Relaxed structures from a DFT study of In on Si's site in Si2CN4 (Aea2)

They can include metastable forms and reference structures, such as a clean host or a free molecule. Learned potentials proposed many of the starting structures, and made any amorphous part.

A periodic cell (C12InN48Si23, charge -1), relaxed in r2SCAN:
84
Lattice="10.9346 0 0 5.4673 -6.963 -7.2743 5.4673 6.963 -7.2743" pbc="T T T"
C 16.354 0.065 -14.368
C 10.753 -0.255 -13.987
N 10.465 0.861 -13.611
N 13.813 -1.121 -11.959
N 19.372 -1.185 -11.937
C 19.106 -0.01 -11.914
C 13.672 0.067 -11.798
N 18.811 1.154 -11.827
N 13.525 1.248 -11.575
Si 7.713 -4.203 -9.789
Si 13.178 -4.089 -9.708
Si 15.928 -2.863 -9.739
Si 10.404 -2.797 -9.724
Si 16.939 2.757 -9.736
Si 11.479 2.866 -9.735
Si 8.695 4.091 -9.687
Si 14.253 4.193 -9.687
N 10.683 -1.142 -9.504
C 16.462 -0.066 -9.489
C 10.916 0.042 -9.513
N 16.518 1.138 -9.517
N 11.14 1.227 -9.463
N 16.405 -1.268 -9.399
N 17.081 -3.98 -9.207
N 11.662 -3.711 -8.966
N 8.905 -3.225 -8.975
N 14.407 -3.152 -8.955
N 7.518 3.067 -8.953
N 12.985 3.257 -8.977
N 15.741 3.714 -8.963
N 10.238 3.795 -8.967
Si 11.494 -4.084 -7.291
Si 8.748 -2.896 -7.278
Si 14.17 -2.706 -7.287
Si 7.712 2.726 -7.275
Si 13.144 2.881 -7.308
Si 15.952 4.033 -7.293
Si 10.387 4.192 -7.308
In 5.828 -4.446 -7.218
N 13.49 -1.148 -7.242
C 13.506 0.055 -7.154
N 11.057 -5.704 -7.062
C 8.226 -0.076 -7.053
N 10.706 5.836 -7.074
N 8.247 -1.281 -7.038
N 8.211 1.134 -7.007
N 13.491 1.254 -7.021
N 5.613 5.579 -7.039
N 11.642 3.277 -6.563
N 8.88 3.791 -6.557
N 14.406 3.795 -6.571
N 7.722 -3.955 -6.47
N 13.014 -3.782 -6.541
N 10.317 -3.073 -6.549
N 15.63 -2.833 -6.467
N 6.173 2.99 -6.533
Si 13.133 -4.16 -4.867
Si 10.44 -2.751 -4.859
Si 11.481 2.887 -4.896
Si 14.253 4.148 -4.901
Si 8.742 4.212 -4.892
Si 7.723 -4.109 -4.803
Si 4.887 -2.725 -4.808
Si 6.052 2.794 -4.832
C 10.952 0.064 -4.657
N 11.043 1.265 -4.697
N 10.855 -1.136 -4.562
C 5.452 0.026 -4.392
N 5.774 1.185 -4.432
N 5.132 -1.129 -4.262
N 13.034 3.175 -4.188
N 10.268 3.879 -4.169
N 11.623 -3.768 -4.119
N 6.167 -3.701 -4.129
N 3.407 -3.238 -4.07
N 8.923 -3.076 -4.092
N 7.555 3.236 -4.11
N 4.819 3.782 -4.129
C 2.746 -0.067 -2.251
N 2.731 1.138 -2.315
C 8.281 0.05 -2.155
N 8.056 1.233 -2.186
N 2.761 -1.269 -2.132
N 8.512 -1.133 -2.062

A periodic cell (C12InN48Si23, charge +1), relaxed in r2SCAN:
84
Lattice="10.9346 0 0 5.4673 -6.963 -7.2743 5.4673 6.963 -7.2743" pbc="T T T"
C 16.429 0.036 -14.299
N 19.288 1.286 -12.08
C 19.194 0.085 -11.935
N 14.014 -1.161 -11.807
N 19.133 -1.11 -11.762
C 13.67 -0.006 -11.735
N 13.314 1.146 -11.609
N 10.221 -3.002 -11.323
N 17.088 2.996 -11.349
Si 7.805 -4.372 -9.762
Si 13.087 -4.139 -9.665
Si 15.892 -3.084 -9.678
Si 16.928 2.566 -9.675
Si 11.447 2.859 -9.668
Si 14.239 4.142 -9.689
Si 10.329 -2.743 -9.618
Si 8.657 4.048 -9.567
N 16.632 0.873 -9.462
C 16.596 -0.339 -9.415
C 10.855 0.053 -9.363
N 11.162 1.218 -9.405
N 16.576 -1.561 -9.319
N 10.538 -1.109 -9.261
N 17.031 -4.467 -9.177
N 11.599 -3.698 -8.913
N 8.819 -3.266 -8.904
N 14.397 -3.291 -8.862
N 7.491 2.973 -8.886
N 12.953 3.293 -8.937
N 15.719 3.603 -8.945
N 10.213 3.765 -8.891
N 16.423 -5.592 -8.406
N 16.371 5.993 -7.681
N 13.563 -1.004 -7.401
Si 15.92 4.233 -7.365
Si 14.097 -2.603 -7.271
Si 13.189 2.975 -7.265
Si 11.47 -4.094 -7.24
Si 8.697 -2.892 -7.212
C 13.617 0.187 -7.198
Si 7.656 2.761 -7.179
Si 10.401 4.171 -7.235
N 11.224 -5.749 -6.983
N 13.673 1.375 -6.978
N 10.712 5.818 -7.013
N 8.23 -1.268 -6.943
C 8.059 -0.073 -6.901
In 5.707 -4.28 -6.801
N 7.867 1.122 -6.794
N 12.949 -3.619 -6.478
N 10.249 -3.16 -6.487
N 11.669 3.252 -6.497
N 6.175 3.378 -6.471
N 8.9 3.749 -6.48
N 14.398 4.035 -6.537
N 7.67 -3.991 -6.42
N 15.536 -2.678 -6.349
Si 11.513 2.755 -4.863
Si 13.173 -4.093 -4.84
Si 10.447 -2.888 -4.8
Si 5.956 2.983 -4.802
Si 8.759 4.141 -4.809
Si 14.173 4.265 -4.817
Si 7.685 -4.169 -4.742
Si 4.849 -2.562 -4.657
N 11.236 1.094 -4.699
C 11.063 -0.097 -4.617
N 5.515 1.362 -4.601
N 10.914 -1.289 -4.471
C 5.373 0.185 -4.405
N 6.108 -3.688 -4.092
N 8.921 -3.205 -4.061
N 5.22 -0.993 -4.148
N 13.026 3.161 -4.101
N 10.241 3.633 -4.08
N 3.35 -3.094 -3.979
N 7.482 3.265 -4.049
N 2.932 1.029 -2.375
N 8.554 -1.157 -2.192
C 8.196 -0.004 -2.234
N 7.86 1.155 -2.23
C 2.848 -0.157 -2.146
N 2.752 -1.326 -1.864
C 11.023 0.106 -0.918

A periodic cell (C12InN48Si23, charge +1, atomic moments summing to 1.4 μB), relaxed in r2SCAN:
84
Lattice="10.9346 0 0 5.4673 -6.963 -7.2743 5.4673 6.963 -7.2743" pbc="T T T"
C 16.376 0.042 -14.353
C 21.59 -0.284 -14.251
N 13.749 -1.165 -11.953
N 19.362 -1.165 -11.902
C 19.139 0.02 -11.903
C 13.664 0.031 -11.814
N 18.901 1.199 -11.833
N 13.564 1.221 -11.618
Si 7.709 -4.165 -9.789
Si 13.154 -4.14 -9.696
Si 10.416 -2.789 -9.717
Si 15.872 -2.814 -9.741
Si 11.505 2.85 -9.717
Si 16.987 2.785 -9.739
Si 8.741 4.111 -9.674
Si 14.273 4.187 -9.677
C 10.94 0.029 -9.468
C 16.436 -0.034 -9.459
N 16.715 1.132 -9.532
N 10.635 -1.139 -9.431
N 11.243 1.196 -9.444
N 16.148 -1.198 -9.318
N 17.12 -3.795 -9.165
N 11.655 -3.713 -8.952
N 8.925 -3.253 -8.966
N 12.998 3.28 -8.964
N 10.258 3.758 -8.95
N 14.402 -3.232 -8.938
N 7.532 3.137 -8.935
N 15.747 3.657 -8.946
Si 11.498 -4.108 -7.277
Si 8.748 -2.897 -7.276
Si 14.161 -2.706 -7.282
N 13.499 -1.147 -7.295
Si 7.726 2.719 -7.271
Si 13.162 2.878 -7.295
Si 15.962 3.989 -7.277
Si 10.408 4.17 -7.291
In 5.82 -4.436 -7.221
C 13.532 0.055 -7.184
N 8.207 -1.306 -7.052
C 8.21 -0.098 -7.083
N 8.215 1.111 -7.073
N 5.653 5.552 -7.069
N 10.713 5.816 -7.063
N 11.092 -5.728 -7.045
N 13.541 1.254 -7.042
N 15.661 -6.134 -6.86
N 14.416 3.806 -6.555
N 7.716 -3.973 -6.464
N 13.004 -3.757 -6.526
N 10.299 -3.113 -6.536
N 15.625 -2.837 -6.454
N 6.19 2.971 -6.517
N 11.655 3.249 -6.542
N 8.899 3.761 -6.545
Si 13.153 -4.127 -4.859
Si 10.438 -2.75 -4.855
Si 11.493 2.886 -4.873
Si 8.736 4.177 -4.889
Si 14.264 4.174 -4.889
Si 7.735 -4.124 -4.783
Si 4.916 -2.73 -4.798
Si 6.045 2.791 -4.817
N 10.839 -1.126 -4.628
C 10.947 0.076 -4.64
N 11.047 1.277 -4.591
C 5.474 0.02 -4.371
N 5.668 1.208 -4.396
N 5.276 -1.163 -4.247
N 13.054 3.176 -4.184
N 10.273 3.9 -4.16
N 6.168 -3.756 -4.128
N 11.64 -3.742 -4.114
N 3.42 -3.19 -4.062
N 8.926 -3.088 -4.082
N 7.561 3.192 -4.097
N 4.838 3.819 -4.125
C 2.715 -0.038 -2.18
N 2.506 1.152 -2.192
N 7.928 1.17 -2.176
N 2.914 -1.222 -2.093
C 8.287 0.021 -2.139
N 8.652 -1.128 -2.046

A periodic cell (C12InN48Si23, atomic moments summing to 0.7 μB), relaxed in r2SCAN:
84
Lattice="10.9346 0 0 5.4673 -6.963 -7.2743 5.4673 6.963 -7.2743" pbc="T T T"
C 16.354 0.052 -14.364
C 10.753 -0.268 -13.998
N 10.46 0.85 -13.627
N 13.815 -1.125 -11.972
N 19.382 -1.181 -11.924
C 19.106 -0.008 -11.91
C 13.668 0.063 -11.826
N 18.809 1.156 -11.832
N 13.515 1.246 -11.625
Si 7.715 -4.21 -9.793
Si 13.176 -4.089 -9.703
Si 15.926 -2.863 -9.738
Si 10.402 -2.8 -9.725
Si 16.936 2.747 -9.732
Si 11.473 2.865 -9.73
Si 8.688 4.092 -9.681
Si 14.25 4.197 -9.68
N 10.69 -1.148 -9.499
C 16.463 -0.074 -9.481
C 10.931 0.035 -9.514
N 16.523 1.13 -9.516
N 11.169 1.217 -9.473
N 16.404 -1.275 -9.385
N 17.084 -3.981 -9.204
N 11.658 -3.716 -8.962
N 8.9 -3.222 -8.977
N 12.977 3.27 -8.975
N 15.735 3.7 -8.957
N 10.229 3.784 -8.964
N 14.406 -3.155 -8.948
N 7.512 3.065 -8.949
Si 11.494 -4.104 -7.293
Si 8.746 -2.879 -7.293
Si 14.163 -2.7 -7.284
Si 7.707 2.723 -7.274
Si 13.14 2.883 -7.308
Si 15.944 4.009 -7.289
Si 10.381 4.182 -7.306
In 5.816 -4.451 -7.223
N 13.49 -1.144 -7.235
C 13.511 0.059 -7.155
N 11.068 -5.718 -7.059
N 5.61 5.569 -7.056
N 10.694 5.826 -7.071
N 8.238 -1.284 -7.031
C 8.217 -0.078 -7.047
N 8.203 1.129 -7.003
N 13.501 1.259 -7.034
N 11.637 3.268 -6.563
N 8.874 3.784 -6.556
N 14.399 3.798 -6.564
N 7.711 -3.942 -6.472
N 13.005 -3.775 -6.537
N 10.298 -3.109 -6.54
N 15.627 -2.842 -6.461
N 6.17 2.985 -6.526
Si 13.128 -4.159 -4.864
Si 11.479 2.883 -4.895
Si 14.249 4.149 -4.893
Si 8.742 4.2 -4.892
Si 7.713 -4.096 -4.791
Si 10.431 -2.76 -4.85
Si 4.878 -2.723 -4.8
Si 6.05 2.792 -4.824
C 10.951 0.058 -4.671
N 11.049 1.258 -4.691
N 10.848 -1.144 -4.599
C 5.456 0.024 -4.386
N 5.788 1.18 -4.421
N 5.131 -1.131 -4.257
N 13.028 3.175 -4.187
N 10.265 3.872 -4.165
N 11.616 -3.771 -4.114
N 6.159 -3.702 -4.128
N 3.399 -3.236 -4.067
N 8.914 -3.077 -4.086
N 7.55 3.241 -4.102
N 4.815 3.776 -4.128
N 2.734 1.136 -2.312
C 2.746 -0.068 -2.246
C 8.292 0.054 -2.152
N 8.052 1.235 -2.176
N 2.757 -1.271 -2.123
N 8.546 -1.124 -2.064

A periodic cell (C12InN48Si23, charge -3), relaxed in r2SCAN:
84
Lattice="10.9346 0 0 5.4673 -6.963 -7.2743 5.4673 6.963 -7.2743" pbc="T T T"
N 12.912 -0.016 -14.29
C 16.346 0.077 -14.347
N 19.304 -1.188 -11.86
C 19.075 -0.007 -11.924
N 18.81 1.167 -11.909
N 13.898 -1.099 -11.696
C 13.653 0.09 -11.725
N 13.432 1.27 -11.592
Si 7.656 -4.202 -9.757
Si 13.139 -4.079 -9.689
Si 15.935 -2.927 -9.664
Si 10.353 -2.792 -9.707
Si 16.896 2.762 -9.703
Si 11.416 2.896 -9.72
Si 8.656 4.119 -9.693
Si 14.199 4.174 -9.683
N 10.659 -1.13 -9.518
C 16.454 -0.085 -9.464
C 10.861 0.059 -9.509
N 16.543 1.126 -9.472
N 16.373 -1.283 -9.405
N 11.051 1.252 -9.444
N 17.064 -4.023 -9.138
N 11.618 -3.697 -8.95
N 8.861 -3.21 -8.961
N 14.371 -3.162 -8.937
N 7.473 3.119 -8.923
N 12.926 3.257 -8.95
N 15.683 3.709 -8.937
N 10.181 3.82 -8.927
N 13.335 -1.137 -7.375
Si 11.45 -4.057 -7.273
Si 8.65 -2.892 -7.262
Si 14.155 -2.661 -7.274
Si 13.085 2.876 -7.281
Si 15.888 4.111 -7.261
Si 10.34 4.213 -7.265
C 13.399 0.055 -7.211
Si 7.666 2.787 -7.239
N 11.057 -5.695 -7.057
In 5.526 -5.002 -7.126
N 8.327 -1.202 -7.103
C 8.244 -0.007 -7.058
N 8.191 1.205 -6.958
N 13.443 1.249 -7.009
N 10.736 5.841 -7.039
C 6.468 6.268 -6.985
N 5.349 5.673 -6.928
N 14.339 3.795 -6.556
N 7.559 -3.842 -6.481
N 12.962 -3.722 -6.528
N 10.247 -3.088 -6.535
N 15.583 -2.617 -6.466
N 6.124 3.038 -6.52
N 11.576 3.256 -6.533
N 8.827 3.859 -6.507
Si 7.621 -4.086 -4.859
Si 13.106 -4.136 -4.872
Si 14.209 4.155 -4.888
Si 10.372 -2.79 -4.845
Si 4.85 -2.683 -4.839
Si 6.011 2.813 -4.825
Si 11.45 2.872 -4.85
Si 8.724 4.251 -4.819
N 11.056 1.226 -4.688
C 10.922 0.031 -4.641
N 10.784 -1.166 -4.549
N 5.745 1.193 -4.476
C 5.426 0.035 -4.354
N 5.127 -1.116 -4.157
N 13.001 3.183 -4.177
N 11.586 -3.782 -4.098
N 6.109 -3.663 -4.097
N 3.388 -3.256 -4.059
N 8.866 -3.116 -4.077
N 7.508 3.258 -4.09
N 4.773 3.781 -4.109
N 10.231 3.831 -4.114
N 2.805 1.163 -2.468
C 2.751 -0.036 -2.356
N 2.716 -1.242 -2.275
C 8.206 0.042 -2.179
N 7.967 1.225 -2.202
N 8.428 -1.143 -2.117

A periodic cell (C12InN48Si23, charge -2, atomic moments summing to 0.6 μB), relaxed in r2SCAN:
84
Lattice="10.9346 0 0 5.4673 -6.963 -7.2743 5.4673 6.963 -7.2743" pbc="T T T"
C 16.347 0.059 -14.39
C 10.952 -0.383 -13.424
N 10.905 0.627 -12.768
N 13.771 -1.118 -11.97
N 19.318 -1.202 -11.869
C 19.065 -0.023 -11.926
N 18.755 1.141 -11.92
C 13.697 0.078 -11.8
N 13.642 1.263 -11.568
Si 7.68 -4.155 -9.798
Si 13.177 -4.067 -9.728
Si 10.4 -2.792 -9.744
Si 15.922 -2.798 -9.746
Si 16.931 2.844 -9.738
Si 11.498 2.862 -9.734
Si 8.72 4.104 -9.717
Si 14.242 4.214 -9.707
N 16.276 -1.158 -9.454
N 10.689 -1.137 -9.531
C 10.927 0.046 -9.521
C 16.384 0.037 -9.503
N 16.481 1.242 -9.488
N 11.155 1.229 -9.427
N 17.113 -3.81 -9.198
N 11.659 -3.701 -8.987
N 8.914 -3.229 -8.994
N 14.387 -3.111 -8.986
N 7.522 3.114 -8.966
N 13.006 3.247 -8.975
N 10.252 3.802 -8.976
N 15.754 3.831 -8.965
In 5.753 -4.822 -7.295
Si 11.479 -4.079 -7.316
Si 8.697 -2.932 -7.293
Si 14.218 -2.757 -7.29
Si 7.694 2.732 -7.294
Si 13.148 2.874 -7.306
Si 15.952 4.112 -7.274
Si 10.384 4.184 -7.311
N 11.054 -5.712 -7.124
N 8.245 -1.285 -7.08
N 13.625 -1.159 -7.144
C 8.213 -0.082 -7.093
C 13.569 0.043 -7.109
N 8.192 1.132 -7.051
N 10.697 5.83 -7.06
N 13.491 1.246 -7.018
N 5.588 5.627 -6.937
N 12.995 -3.778 -6.565
N 10.29 -3.09 -6.571
N 6.151 2.983 -6.558
N 11.634 3.263 -6.567
N 8.871 3.786 -6.572
N 14.395 3.809 -6.579
N 7.662 -3.983 -6.506
N 15.667 -3.023 -6.51
Si 13.128 -4.154 -4.891
Si 4.919 -2.811 -4.874
Si 10.419 -2.746 -4.889
Si 6.043 2.778 -4.854
Si 11.471 2.904 -4.886
Si 14.247 4.149 -4.909
Si 8.73 4.226 -4.909
Si 7.724 -4.128 -4.846
C 10.918 0.086 -4.676
N 11.011 1.287 -4.662
N 10.815 -1.116 -4.639
N 5.132 -1.16 -4.456
C 5.448 -0.001 -4.488
N 5.758 1.168 -4.436
N 13.044 3.15 -4.22
N 10.259 3.918 -4.185
N 6.203 -3.696 -4.109
N 11.633 -3.718 -4.13
N 3.434 -3.278 -4.088
N 8.918 -3.077 -4.11
N 7.549 3.228 -4.135
N 4.818 3.778 -4.149
C 2.721 -0.04 -2.284
N 2.624 1.16 -2.302
N 2.818 -1.244 -2.218
C 8.236 0.071 -2.19
N 8.066 1.263 -2.18
N 8.394 -1.124 -2.139

A periodic cell (C12InN48Si23, charge -3), relaxed in r2SCAN:
84
Lattice="10.9346 0 0 5.4673 -6.963 -7.2743 5.4673 6.963 -7.2743" pbc="T T T"
C 16.404 0.063 -14.4
C 11.022 -0.642 -13.19
N 11.031 0.004 -12.194
N 13.943 -1.083 -11.968
N 19.153 -1.213 -11.871
C 19.066 -0.008 -11.928
N 18.891 1.183 -11.921
C 13.76 0.102 -11.81
N 13.661 1.286 -11.591
Si 7.682 -4.162 -9.781
Si 13.178 -4.044 -9.735
Si 10.393 -2.759 -9.722
Si 15.949 -2.834 -9.736
Si 16.94 2.827 -9.736
Si 11.507 2.858 -9.742
Si 8.73 4.118 -9.704
Si 14.255 4.224 -9.724
N 16.294 -1.178 -9.482
C 16.409 0.015 -9.506
C 10.937 0.055 -9.459
N 16.514 1.221 -9.471
N 10.658 -1.118 -9.402
N 11.202 1.231 -9.366
N 17.116 -3.851 -9.192
N 11.661 -3.687 -8.988
N 8.911 -3.218 -8.989
N 14.401 -3.116 -8.984
N 7.532 3.112 -8.967
N 13.011 3.277 -8.981
N 10.261 3.793 -8.973
N 15.759 3.822 -8.977
In 5.556 -5.007 -7.301
Si 11.507 -4.06 -7.312
Si 8.69 -2.933 -7.286
Si 14.225 -2.68 -7.297
N 13.487 -1.119 -7.297
Si 7.691 2.756 -7.286
Si 13.17 2.903 -7.31
Si 10.403 4.185 -7.314
Si 15.96 4.181 -7.296
C 13.527 0.08 -7.187
N 11.139 -5.712 -7.107
N 8.291 -1.263 -7.073
C 8.215 -0.064 -7.076
N 10.736 5.835 -7.1
N 8.152 1.15 -7.02
N 13.549 1.281 -7.029
N 5.541 5.729 -7.046
N 13.018 -3.728 -6.561
N 10.299 -3.099 -6.573
N 6.158 3.055 -6.554
N 11.651 3.267 -6.564
N 8.888 3.797 -6.572
N 14.405 3.845 -6.581
N 7.649 -3.963 -6.524
N 15.667 -2.773 -6.506
Si 7.705 -4.118 -4.884
Si 13.164 -4.123 -4.894
Si 10.426 -2.771 -4.89
Si 4.933 -2.73 -4.874
Si 6.03 2.845 -4.858
Si 11.497 2.881 -4.883
Si 8.763 4.239 -4.907
Si 14.23 4.174 -4.907
C 10.954 0.052 -4.689
N 11.039 1.253 -4.716
N 10.861 -1.15 -4.617
N 5.715 1.23 -4.482
C 5.475 0.046 -4.424
N 5.237 -1.128 -4.283
N 13.07 3.12 -4.221
N 10.272 3.868 -4.178
N 11.643 -3.753 -4.135
N 6.18 -3.715 -4.127
N 3.438 -3.21 -4.086
N 8.914 -3.072 -4.122
N 7.541 3.285 -4.138
N 4.808 3.836 -4.134
N 2.69 1.161 -2.311
N 8.026 1.267 -2.258
N 8.435 -1.106 -2.157
C 2.751 -0.037 -2.243
C 8.243 0.082 -2.228
N 2.826 -1.241 -2.133

A periodic cell (C24InN96Si47, charge -1), relaxed in r2SCAN:
168
Lattice="0 -13.9259 0 0 0 -14.5487 10.9346 -6.963 -7.2743" pbc="T T T"
C 10.718 -7.251 -21.268
N 10.138 -16.806 -21.01
N 10.416 -20.058 -20.924
Si 7.642 -18.091 -19.389
Si 10.339 -16.674 -19.355
Si 8.772 -9.786 -19.422
N 8.43 -8.156 -19.17
C 8.164 -6.979 -19.16
N 7.874 -5.813 -19.085
C 10.903 -13.924 -18.929
N 10.597 -15.083 -18.815
N 7.543 -10.741 -18.661
N 10.276 -10.163 -18.664
N 8.855 -17.163 -18.599
Si 7.703 -11.122 -16.992
Si 4.939 -9.818 -16.969
Si 10.428 -9.766 -16.995
Si 5.976 -4.172 -16.969
Si 8.693 -16.776 -16.944
C 10.933 -20.859 -16.771
N 8.096 -12.751 -16.752
N 10.783 -8.132 -16.757
N 8.254 -15.159 -16.655
C 8.178 -13.956 -16.733
N 5.303 -8.188 -16.69
C 5.44 -6.991 -16.735
N 5.573 -5.793 -16.718
N 7.489 -17.766 -16.205
N 10.23 -17.093 -16.221
N 6.187 -10.775 -16.239
N 3.428 -10.214 -16.24
N 8.916 -10.144 -16.237
N 4.769 -3.195 -16.218
Si 10.387 -16.735 -14.554
Si 6.038 -11.112 -14.555
Si 8.761 -9.787 -14.559
Si 7.649 -18.085 -14.53
Si 4.914 -16.752 -14.547
In 0.352 -11.44 -14.489
Si 3.278 -9.896 -14.542
Si 2.241 -4.265 -14.543
N 5.267 -15.117 -14.292
N 10.738 -15.102 -14.285
C 5.461 -13.927 -14.314
C 10.927 -13.913 -14.324
N 5.657 -12.737 -14.275
N 2.819 -8.272 -14.29
N 8.369 -8.166 -14.297
C 2.772 -7.069 -14.319
C 8.193 -6.973 -14.293
N 2.737 -5.859 -14.289
N 0.122 -1.424 -14.281
N 8.015 -5.782 -14.225
N 6.14 -17.704 -13.789
N 8.87 -17.101 -13.812
N 7.561 -10.772 -13.811
N 4.852 -10.107 -13.827
N 10.273 -10.129 -13.803
N 0.699 -4.009 -13.802
N 3.405 -3.212 -13.801
N 2.243 -10.951 -13.743
Si 8.724 -16.738 -12.136
Si 2.231 -11.111 -12.08
Si 7.698 -11.093 -12.125
Si 4.958 -9.76 -12.146
Si 10.436 -9.784 -12.121
Si 0.567 -4.198 -12.099
Si 5.989 -4.124 -12.112
Si 3.262 -2.788 -12.139
N 2.899 -15.086 -11.915
N 8.341 -15.11 -11.874
C 8.204 -13.913 -11.883
N 5.331 -8.133 -11.869
C 5.465 -6.936 -11.877
C 2.717 -13.9 -11.783
N 8.066 -12.715 -11.83
N 10.846 -8.171 -11.847
N 5.597 -5.738 -11.818
N 0.274 -5.796 -11.675
N 2.533 -12.723 -11.586
N 7.51 -17.703 -11.372
N 10.241 -17.094 -11.428
N 0.684 -10.684 -11.394
N 6.18 -10.726 -11.389
N 3.459 -10.117 -11.364
N 8.913 -10.117 -11.379
N 2.067 -3.756 -11.367
N 4.781 -3.136 -11.379
Si 7.665 -18.074 -9.694
Si 10.43 -16.847 -9.728
Si 4.94 -16.705 -9.704
Si 0.524 -11.07 -9.725
Si 6.016 -11.07 -9.713
Si 8.787 -9.789 -9.691
Si 3.286 -9.745 -9.703
Si 2.227 -4.11 -9.695
N 5.286 -15.074 -9.454
C 5.474 -13.885 -9.472
C 8.245 -6.971 -9.45
N 7.974 -5.797 -9.462
N 10.85 -15.234 -9.408
N 0.145 -12.701 -9.446
N 5.663 -12.696 -9.429
N 2.925 -8.116 -9.427
N 8.518 -8.146 -9.385
C 2.771 -6.921 -9.448
N 2.623 -5.725 -9.405
N 2.042 -10.698 -8.969
N 7.524 -10.709 -8.961
N 10.269 -10.267 -8.953
N 4.801 -10.108 -8.957
N 0.71 -3.756 -8.95
N 6.156 -17.669 -8.947
N 8.913 -17.161 -8.938
N 3.431 -3.13 -8.943
Si 8.677 -16.675 -7.278
N 8.008 -15.111 -7.256
Si 2.206 -11.068 -7.3
Si 7.683 -11.092 -7.291
Si 10.47 -9.929 -7.276
Si 4.959 -9.751 -7.286
Si 0.551 -4.132 -7.282
Si 5.989 -4.111 -7.27
Si 3.269 -2.781 -7.267
C 8.04 -13.912 -7.156
C 2.73 -13.892 -7.051
C 5.452 -6.929 -7.052
N 2.872 -15.089 -6.995
N 2.586 -12.697 -7.049
N 8.05 -12.712 -7.014
N 5.338 -8.129 -7.008
N 0.179 -5.759 -7.029
N 5.561 -5.73 -7.038
N 3.441 -10.112 -6.559
N 7.501 -17.716 -6.515
N 0.692 -10.722 -6.55
N 6.175 -10.719 -6.536
N 8.923 -10.166 -6.54
N 2.062 -3.772 -6.532
N 4.78 -3.133 -6.513
Si 0.543 -11.099 -4.874
Si 6.027 -11.092 -4.863
Si 3.295 -9.787 -4.878
Si 2.215 -4.155 -4.862
Si 4.926 -16.728 -4.828
N 0.162 -12.737 -4.668
C 0.035 -13.934 -4.646
C 5.469 -13.913 -4.608
N 5.659 -12.723 -4.626
N 2.916 -8.165 -4.589
C 2.764 -6.971 -4.634
N 2.614 -5.776 -4.622
N 5.275 -15.1 -4.532
N 2.094 -10.783 -4.179
N 6.13 -17.704 -4.087
N 4.803 -10.14 -4.11
N 0.695 -3.832 -4.112
N 3.412 -3.186 -4.093
Si 2.229 -11.182 -2.501
Si 0.55 -4.25 -2.445
Si 3.24 -2.873 -2.406
N 2.716 -12.797 -2.296
C 2.764 -13.998 -2.228
C 0.051 -7.078 -2.208
N 0.186 -5.879 -2.232
N 2.819 -15.198 -2.101
N 0.668 -10.97 -1.92
N 2.058 -3.899 -1.675
